Relaxed structures: BaAg2ZnSn

In BaAg2ZnSn, every Sn atom was replaced by Si, Sb or Pb. Each began in the structure of BaAg2ZnSn, and the atoms and the lattice relaxed within its symmetry.

BaAg2ZnSn (Imm2), relaxed in PBEsol:
{"group": "Imm2", "cell": {"a": 4.597, "b": 4.643, "c": 11.221}, "sites": [["Ag", "2a", 0, 0, 0.6131], ["Ag", "2b", 0, 0.5, 0.2602], ["Ba", "2a", 0, 0, 0.0004], ["Sn", "2b", 0, 0.5, 0.7506], ["Zn", "2a", 0, 0, 0.3812]]}

BaAg2ZnSn (Imm2), relaxed in r2SCAN+SOC:
{"group": "Imm2", "cell": {"a": 4.666, "b": 4.74, "c": 11.244}, "sites": [["Ag", "2a", 0, 0, 0.6137], ["Ag", "2b", 0, 0.5, 0.2605], ["Ba", "2a", 0, 0, 0.0011], ["Sn", "2b", 0, 0.5, 0.7512], ["Zn", "2a", 0, 0, 0.379]]}

BaAg2ZnSn (Imm2), relaxed in HSE06:
{"group": "Imm2", "cell": {"a": 4.696, "b": 4.748, "c": 11.401}, "sites": [["Ag", "2a", 0, 0, 0.6144], ["Ag", "2b", 0, 0.5, 0.2595], ["Ba", "2a", 0, 0, 0.0006], ["Sn", "2b", 0, 0.5, 0.7509], ["Zn", "2a", 0, 0, 0.3801]]}

BaAg2ZnSn (Imm2), relaxed in HISS:
{"group": "Imm2", "cell": {"a": 4.687, "b": 4.751, "c": 11.368}, "sites": [["Ag", "2a", 0, 0, 0.6144], ["Ag", "2b", 0, 0.5, 0.2595], ["Ba", "2a", 0, 0, 0.0008], ["Sn", "2b", 0, 0.5, 0.7517], ["Zn", "2a", 0, 0, 0.3791]]}

BaAg2ZnSi (Imm2), relaxed in PBEsol:
{"group": "Imm2", "cell": {"a": 4.514, "b": 4.561, "c": 10.589}, "sites": [["Ag", "2a", 0, 0, 0.6222], ["Ag", "2b", 0, 0.5, 0.2606], ["Ba", "2a", 0, 0, 0.0014], ["Si", "2b", 0, 0.5, 0.7495], ["Zn", "2a", 0, 0, 0.3718]]}

BaAg2ZnSi (Imm2), relaxed in r2SCAN+SOC:
{"group": "Imm2", "cell": {"a": 4.532, "b": 4.639, "c": 10.753}, "sites": [["Ag", "2a", 0, 0, 0.6214], ["Ag", "2b", 0, 0.5, 0.2612], ["Ba", "2a", 0, 0, 0.0022], ["Si", "2b", 0, 0.5, 0.7508], ["Zn", "2a", 0, 0, 0.3698]]}

BaAg2ZnSi (Imm2), relaxed in HSE06:
{"group": "Imm2", "cell": {"a": 4.572, "b": 4.636, "c": 10.879}, "sites": [["Ag", "2a", 0, 0, 0.6221], ["Ag", "2b", 0, 0.5, 0.2598], ["Ba", "2a", 0, 0, 0.0013], ["Si", "2b", 0, 0.5, 0.7507], ["Zn", "2a", 0, 0, 0.3716]]}

BaAg2ZnSi (Imm2), relaxed in HISS:
{"group": "Imm2", "cell": {"a": 4.539, "b": 4.643, "c": 10.898}, "sites": [["Ag", "2a", 0, 0, 0.6212], ["Ag", "2b", 0, 0.5, 0.2605], ["Ba", "2a", 0, 0, 0.0018], ["Si", "2b", 0, 0.5, 0.7515], ["Zn", "2a", 0, 0, 0.3704]]}

BaAg2ZnSb (Imm2), relaxed in PBEsol:
{"group": "Imm2", "cell": {"a": 4.633, "b": 4.658, "c": 11.149}, "sites": [["Ag", "2a", 0, 0, 0.6132], ["Ag", "2b", 0, 0.5, 0.2626], ["Ba", "2a", 0, 0, 0.9976], ["Sb", "2b", 0, 0.5, 0.7484], ["Zn", "2a", 0, 0, 0.3837]]}

BaAg2ZnSb (Imm2), relaxed in r2SCAN+SOC:
{"group": "Imm2", "cell": {"a": 4.691, "b": 4.738, "c": 11.278}, "sites": [["Ag", "2a", 0, 0, 0.6122], ["Ag", "2b", 0, 0.5, 0.2644], ["Ba", "2a", 0, 0, 0.9978], ["Sb", "2b", 0, 0.5, 0.7483], ["Zn", "2a", 0, 0, 0.3828]]}

BaAg2ZnSb (Imm2), relaxed in HSE06:
{"group": "Imm2", "cell": {"a": 4.71, "b": 4.756, "c": 11.398}, "sites": [["Ag", "2a", 0, 0, 0.6129], ["Ag", "2b", 0, 0.5, 0.2634], ["Ba", "2a", 0, 0, 0.9976], ["Sb", "2b", 0, 0.5, 0.748], ["Zn", "2a", 0, 0, 0.3835]]}

BaAg2ZnSb (Imm2), relaxed in HISS:
{"group": "Imm2", "cell": {"a": 4.677, "b": 4.752, "c": 11.436}, "sites": [["Ag", "2a", 0, 0, 0.6121], ["Ag", "2b", 0, 0.5, 0.2638], ["Ba", "2a", 0, 0, 0.9979], ["Sb", "2b", 0, 0.5, 0.7484], ["Zn", "2a", 0, 0, 0.3833]]}

BaAg2ZnPb (Imm2), relaxed in PBEsol:
{"group": "Imm2", "cell": {"a": 4.613, "b": 4.66, "c": 11.539}, "sites": [["Ag", "2a", 0, 0, 0.6084], ["Ag", "2b", 0, 0.5, 0.2606], ["Ba", "2a", 0, 0, 0.0009], ["Pb", "2b", 0, 0.5, 0.7509], ["Zn", "2a", 0, 0, 0.3848]]}

BaAg2ZnPb (Imm2), relaxed in r2SCAN+SOC:
{"group": "Imm2", "cell": {"a": 4.706, "b": 4.773, "c": 11.445}, "sites": [["Ag", "2a", 0, 0, 0.6094], ["Ag", "2b", 0, 0.5, 0.2609], ["Ba", "2a", 0, 0, 0.0015], ["Pb", "2b", 0, 0.5, 0.7516], ["Zn", "2a", 0, 0, 0.3822]]}

BaAg2ZnPb (Imm2), relaxed in HSE06:
{"group": "Imm2", "cell": {"a": 4.746, "b": 4.802, "c": 11.574}, "sites": [["Ag", "2a", 0, 0, 0.6108], ["Ag", "2b", 0, 0.5, 0.261], ["Ba", "2a", 0, 0, 0.0008], ["Pb", "2b", 0, 0.5, 0.7503], ["Zn", "2a", 0, 0, 0.3826]]}

BaAg2ZnPb (Imm2), relaxed in HISS:
{"group": "Imm2", "cell": {"a": 4.742, "b": 4.807, "c": 11.515}, "sites": [["Ag", "2a", 0, 0, 0.6112], ["Ag", "2b", 0, 0.5, 0.2607], ["Ba", "2a", 0, 0, 0.001], ["Pb", "2b", 0, 0.5, 0.751], ["Zn", "2a", 0, 0, 0.3816]]}
